Relaxed structures: Ni2MoGe3

In Ni2MoGe3, one Ge atom in 12 (next to 4 Mo and 2 Ni) was replaced by Al or Bi. All runs used one cell of 24 atoms, in which the atoms and the lattice relaxed.

Ni2MoGe3 (Pmc21), relaxed in HSE03:
{"group": "Pmc2_1", "cell": {"a": 3.514, "b": 8.836, "c": 5.378}, "sites": [["Ge", "2a", 0, 0.3928, 0.8236], ["Ge", "2b", 0.5, 0.0817, 0.6604], ["Ge", "2b", 0.5, 0.2825, 0.1983], ["Mo", "2a", 0, 0.1044, 0.9995], ["Ni", "2a", 0, 0.2208, 0.4936], ["Ni", "2b", 0.5, 0.4597, 0.5169]]}

Ni2MoGe3 (Pmc21), relaxed in HSE06:
{"group": "Pmc2_1", "cell": {"a": 3.51, "b": 8.824, "c": 5.374}, "sites": [["Ge", "2a", 0, 0.3928, 0.8236], ["Ge", "2b", 0.5, 0.0817, 0.6604], ["Ge", "2b", 0.5, 0.2824, 0.1981], ["Mo", "2a", 0, 0.1045, 0.9994], ["Ni", "2a", 0, 0.2208, 0.4937], ["Ni", "2b", 0.5, 0.4595, 0.5169]]}

Al substituting for Ge (next to 4 Mo and 2 Ni) in Ni2MoGe3 (Pmc21), 1 in 12, relaxed in r2SCAN:
24
Lattice="-3.5477 0 -5.3455 3.5477 0 -5.3455 0 -8.8783 0.0001" pbc="T T T"
Ni -0.018 -1.953 -10.66
Ge -0.006 -5.415 -9.748
Ni -0.076 -6.912 -7.977
Mo -0.025 -0.936 -8.021
Ge 0.001 -3.484 -7.077
Ge 1.774 -6.395 -6.454
Ge -1.774 -6.367 -6.364
Ge 1.774 -0.708 -6.252
Ge -1.774 -0.709 -6.16
Mo 0.018 -7.96 -5.36
Mo 3.53 -7.96 -5.36
Ni -1.774 -4.096 -5.418
Ni 1.774 -4.112 -5.441
Ni 0.018 -1.953 -5.315
Ge 0.006 -5.415 -4.402
Ge -1.774 -2.474 -3.745
Ge 1.774 -2.53 -3.734
Ge 1.774 -8.187 -3.549
Al -1.774 -8.075 -3.463
Ni -1.774 -4.784 -2.769
Ni 1.774 -4.781 -2.746
Mo 0.025 -0.936 -2.675
Ni 0.076 -6.912 -2.632
Ge -0.001 -3.484 -1.732

Al substituting for Ge (next to 4 Mo and 2 Ni) in Ni2MoGe3 (Pmc21), 1 in 12, relaxed in PBEsol:
24
Lattice="-3.5552 -0.0007 -5.318 3.5552 -0.0007 -5.318 0 -8.7732 -0.0012" pbc="T T T"
Ni -0.014 -1.942 -10.595
Ge -0.007 -5.335 -9.707
Mo -0.025 -0.912 -7.977
Ni -0.067 -6.822 -7.924
Ge 0 -3.46 -7.05
Ge 1.778 -6.323 -6.405
Ge -1.778 -6.303 -6.326
Ge 1.778 -0.728 -6.216
Ge -1.778 -0.721 -6.132
Ni -1.778 -4.03 -5.406
Ni 1.778 -4.043 -5.429
Mo 0.021 -7.88 -5.331
Mo 3.534 -7.88 -5.331
Ni 0.014 -1.941 -5.277
Ge 0.007 -5.335 -4.389
Ge 1.778 -2.49 -3.707
Ge -1.778 -2.441 -3.712
Ge 1.778 -8.066 -3.528
Al -1.778 -7.959 -3.456
Ni -1.778 -4.748 -2.773
Ni 1.778 -4.742 -2.747
Mo 0.025 -0.911 -2.659
Ni 0.067 -6.822 -2.606
Ge 0 -3.459 -1.732

Al substituting for Ge (next to 4 Mo and 2 Ni) in Ni2MoGe3 (Pmc21), 1 in 12, relaxed in HSE03:
24
Lattice="-3.536 0 -5.3585 3.536 0 -5.3585 0 -8.8182 0.0001" pbc="T T T"
Ni -0.016 -1.936 -10.683
Ge -0.005 -5.37 -9.769
Ni -0.069 -6.872 -7.996
Mo -0.022 -0.929 -8.035
Ge 0.002 -3.468 -7.092
Ge 1.768 -6.354 -6.459
Ge -1.768 -6.331 -6.381
Ge 1.768 -0.703 -6.269
Ge -1.768 -0.702 -6.189
Ni 1.768 -4.067 -5.455
Mo 0.017 -7.906 -5.371
Mo 3.519 -7.906 -5.371
Ni -1.768 -4.051 -5.437
Ni 0.016 -1.936 -5.325
Ge 0.005 -5.37 -4.41
Ge -1.768 -2.453 -3.748
Ge 1.768 -2.505 -3.738
Ge 1.768 -8.132 -3.564
Al -1.768 -8.025 -3.49
Ni -1.768 -4.771 -2.779
Ni 1.768 -4.761 -2.758
Mo 0.022 -0.929 -2.677
Ni 0.069 -6.872 -2.637
Ge -0.002 -3.468 -1.734

Al substituting for Ge (next to 4 Mo and 2 Ni) in Ni2MoGe3 (Pmc21), 1 in 12, relaxed in HSE06:
24
Lattice="-3.5302 0 -5.355 3.5302 0 -5.355 0 -8.8091 0.0001" pbc="T T T"
Ni -0.016 -1.935 -10.677
Ge -0.005 -5.364 -9.762
Ni -0.07 -6.865 -7.991
Mo -0.021 -0.929 -8.03
Ge 0.003 -3.464 -7.088
Ge 1.765 -6.347 -6.453
Ge -1.765 -6.324 -6.376
Ge 1.765 -0.702 -6.265
Ge -1.765 -0.702 -6.186
Ni 1.765 -4.061 -5.451
Mo 0.017 -7.898 -5.367
Mo 3.513 -7.898 -5.367
Ni -1.765 -4.045 -5.434
Ni 0.016 -1.935 -5.322
Ge 0.005 -5.364 -4.407
Ge -1.765 -2.451 -3.745
Ge 1.765 -2.503 -3.734
Ge 1.765 -8.124 -3.562
Al -1.765 -8.016 -3.487
Ni -1.765 -4.769 -2.777
Ni 1.765 -4.757 -2.756
Mo 0.021 -0.929 -2.675
Ni 0.07 -6.865 -2.636
Ge -0.003 -3.464 -1.733

Bi substituting for Ge (next to 4 Mo and 2 Ni) in Ni2MoGe3 (Pmc21), 1 in 12, relaxed in r2SCAN:
24
Lattice="-3.555 0.0138 -5.4399 3.555 0.0138 -5.4399 0 -8.9829 0.0224" pbc="T T T"
Ni 0.019 -1.981 -10.83
Ge -0.035 -5.41 -9.916
Ni -0.153 -6.875 -8.098
Mo -0.051 -0.996 -8.12
Ge -0.016 -3.515 -7.188
Ge -1.777 -6.39 -6.453
Ge 1.777 -6.354 -6.503
Ge 1.777 -0.826 -6.29
Ge -1.777 -0.726 -6.299
Mo 0.068 -8.034 -5.523
Mo 3.487 -8.034 -5.523
Ni -1.777 -4.153 -5.489
Ni 1.777 -4.111 -5.542
Ni -0.019 -1.995 -5.39
Ge 0.035 -5.424 -4.476
Ge -1.777 -2.552 -3.783
Ge 1.777 -2.573 -3.803
Ge 1.777 -8.297 -3.61
Bi -1.777 -8.162 -3.535
Ni -1.777 -4.811 -2.799
Ni 1.777 -4.821 -2.773
Ni 0.153 -6.889 -2.659
Mo 0.051 -1.01 -2.68
Ge 0.016 -3.529 -1.748

Bi substituting for Ge (next to 4 Mo and 2 Ni) in Ni2MoGe3 (Pmc21), 1 in 12, relaxed in PBEsol:
24
Lattice="-3.5655 0.0117 -5.4113 3.5655 0.0117 -5.4113 0 -8.8593 0.0191" pbc="T T T"
Ni 0.02 -1.963 -10.761
Ge -0.037 -5.322 -9.87
Mo -0.055 -0.965 -8.077
Ni -0.138 -6.781 -8.039
Ge -0.019 -3.487 -7.157
Ge 1.783 -6.271 -6.461
Ge -1.783 -6.322 -6.414
Ge 1.783 -0.844 -6.268
Ge -1.783 -0.737 -6.262
Mo 0.078 -7.942 -5.495
Mo 3.487 -7.942 -5.495
Ni -1.783 -4.08 -5.474
Ni 1.783 -4.031 -5.535
Ni -0.02 -1.975 -5.35
Ge 0.037 -5.334 -4.459
Ge -1.783 -2.508 -3.752
Ge 1.783 -2.529 -3.775
Ge 1.783 -8.156 -3.589
Bi -1.783 -8.034 -3.536
Ni -1.783 -4.768 -2.808
Ni 1.783 -4.775 -2.773
Mo 0.055 -0.976 -2.665
Ni 0.138 -6.793 -2.628
Ge 0.019 -3.498 -1.746

Bi substituting for Ge (next to 4 Mo and 2 Ni) in Ni2MoGe3 (Pmc21), 1 in 12, relaxed in HSE03:
24
Lattice="-3.5604 0.0138 -5.4377 3.5604 0.0138 -5.4377 0 -8.8863 0.0226" pbc="T T T"
Ni 0.02 -1.952 -10.821
Ge -0.035 -5.339 -9.91
Ni -0.142 -6.811 -8.089
Mo -0.045 -0.98 -8.114
Ge -0.015 -3.493 -7.184
Ge -1.78 -6.333 -6.457
Ge 1.78 -6.294 -6.488
Ge 1.78 -0.823 -6.292
Ge -1.78 -0.722 -6.306
Mo 0.064 -7.951 -5.512
Mo 3.496 -7.951 -5.512
Ni -1.78 -4.09 -5.499
Ni 1.78 -4.047 -5.547
Ni -0.02 -1.966 -5.383
Ge 0.035 -5.352 -4.472
Ge -1.78 -2.516 -3.781
Ge 1.78 -2.53 -3.798
Ge 1.78 -8.203 -3.61
Bi -1.78 -8.062 -3.538
Ni -1.78 -4.785 -2.807
Ni 1.78 -4.782 -2.783
Ni 0.142 -6.825 -2.652
Mo 0.045 -0.994 -2.676
Ge 0.015 -3.507 -1.746

Bi substituting for Ge (next to 4 Mo and 2 Ni) in Ni2MoGe3 (Pmc21), 1 in 12, relaxed in HSE06:
24
Lattice="-3.5591 0.0146 -5.4311 3.5591 0.0146 -5.4311 0 -8.8662 0.0239" pbc="T T T"
Ni 0.019 -1.946 -10.808
Ge -0.035 -5.323 -9.897
Ni -0.141 -6.796 -8.079
Mo -0.044 -0.977 -8.102
Ge -0.014 -3.487 -7.175
Ge -1.78 -6.318 -6.451
Ge 1.78 -6.279 -6.478
Ge 1.78 -0.821 -6.282
Ge -1.78 -0.722 -6.298
Mo 0.063 -7.93 -5.503
Mo 3.496 -7.93 -5.503
Ni -1.78 -4.076 -5.493
Ni 1.78 -4.032 -5.54
Ni -0.019 -1.96 -5.377
Ge 0.035 -5.338 -4.466
Ge -1.78 -2.509 -3.777
Ge 1.78 -2.522 -3.792
Ge 1.78 -8.182 -3.603
Bi -1.78 -8.042 -3.532
Ni -1.78 -4.78 -2.805
Ni 1.78 -4.774 -2.781
Mo 0.044 -0.992 -2.671
Ni 0.141 -6.81 -2.648
Ge 0.014 -3.502 -1.744
